Tetragonal SrCaCr2O8 from first principles

The starting structure is a calculated one from the Alexandria database (agm004880888).

Method
Our DFT code relaxed the cell in HSE06, with our DFT code's soft PAW datasets, plane waves to 420 eV, Gaussian smearing of 0.02 eV. A copy was also relaxed with r2SCAN (our DFT code), the hybrid CAM-B3LYP+SOC (our DFT code) and the machine-learned potential PET-OMAD-S.

Computing times, on virtual CPUs of a shared AMD EPYC server
Method | k-points | One run
HSE06 (our DFT code) | 5×5×5 | 98 s on 2 CPUs
r2SCAN (our DFT code) | 5×5×5 | 44 s on 1 CPU
SCAN+rVV10 (VASP) | 5×5×5 | not given
LAK (VASP) | 5×5×5 | not given
CAM-B3LYP+SOC (our DFT code) | 3×3×3 | 2.5 min on 4 CPUs
HSE06+BSE (VASP) | 5×5×5 | not given
PET-OMAD-S | n/a | under 1 s on 1 CPU
One run is the wall time to compute the 12-atom cell from scratch, at fixed geometry with those k-points, plus any analysis of its bands, orbitals and charges, which differs between methods. Semilocal runs correct the energies, forces and stresses of CAM-B3LYP+SOC (our DFT code) for a coarse k-mesh, and a single run's time leaves them out. The time of a method with +BSE in its name includes its semilocal bands and screening, but not the run whose gap it borrows.

The properties listed below are for a state with no moment on Cr. CAM-B3LYP is a long-range-corrected hybrid that was made for molecules, and leaves out a solid's screening. CAM-B3LYP typically makes a semiconductor's gap 2.5 eV too wide.

Structure
data_SrCaCr2O8
_symmetry_space_group_name_H-M 'I-4m2'
_symmetry_Int_Tables_number 119
_cell_length_a 7.423
_cell_length_b 7.423
_cell_length_c 6.385
_cell_angle_alpha 90
_cell_angle_beta 90
_cell_angle_gamma 90
loop_
_atom_site_label
_atom_site_fract_x
_atom_site_fract_y
_atom_site_fract_z
O1 0.1761 0 0.348
O2 0 0.328 0.0928
Ca1 0.5 0 0.25
Cr1 0 0 0.5
Cr2 0 0.5 0.25
Sr1 0 0 0

Properties
Band gap (eV): HSE06 gives 3.93, r2SCAN gives 2.68, CAM-B3LYP+SOC gives 7.06
Formation energy (eV/atom): HSE06 gives −2.196, r2SCAN gives −2.527
Volume per atom (Å³): HSE06 gives 14.66, r2SCAN gives 14.55, CAM-B3LYP+SOC gives 14.61, PET-OMAD-S gives 14.38
Bulk modulus (GPa): HSE06 gives 66, r2SCAN gives 72, CAM-B3LYP+SOC gives 70, PET-OMAD-S gives 68
Harmonic-mean electron mass (m_e): r2SCAN gives 1.409
Shear modulus (GPa): HSE06 gives 25, r2SCAN gives 25, CAM-B3LYP+SOC gives 27, PET-OMAD-S gives 25

In HSE06 the gap is direct. Excitons were added by the Bethe-Salpeter equation (HSE06+BSE, in VASP), on r2SCAN bands moved rigidly to the gap of HSE06. In tests, such excitons' binding energies lay 10 to 90% above those of published calculations. The ions are held still. In a polar crystal their screening weakens the real binding, at times severalfold if it is well under 1 eV. HSE06's gap is often 1 to 3 eV too narrow in a wide-gap crystal, and about 1 eV in a thin film, which puts the excitons too low by as much, and an index up to 15% too high. In HSE06+BSE, the lowest direct exciton's binding energy is 2.43 eV and the lowest bright exciton's energy is 2.16 eV. The binding energy counts from the smallest direct gap, and that exciton is dark or weak.

Stability
At 0 K, PBEsol in our DFT code finds no imaginary vibration at the zone centre.